Relaxed structures: MoC

The crystal structure of MoC was changed from P3m1 to wurtzite or P63mc. The composition was held, and the atoms and the lattice relaxed within each structure's symmetry.

MoC (P63/mmc), relaxed in LDA:
{"group": "P6_3/mmc", "cell": {"a": 3.542, "c": 4.26}, "sites": [["C", "2d", "1/3", "2/3", 0.75], ["Mo", "2c", "1/3", "2/3", 0.25]]}

MoC (P63mc), relaxed in LDA:
{"group": "P6_3mc", "cell": {"a": 3.509, "c": 8.623}, "sites": [["C", "2a", 0, 0, 0.4755], ["C", "2b", "1/3", "2/3", 0.2196], ["Mo", "2a", 0, 0, 0.2238], ["Mo", "2b", "1/3", "2/3", 0.4571]]}
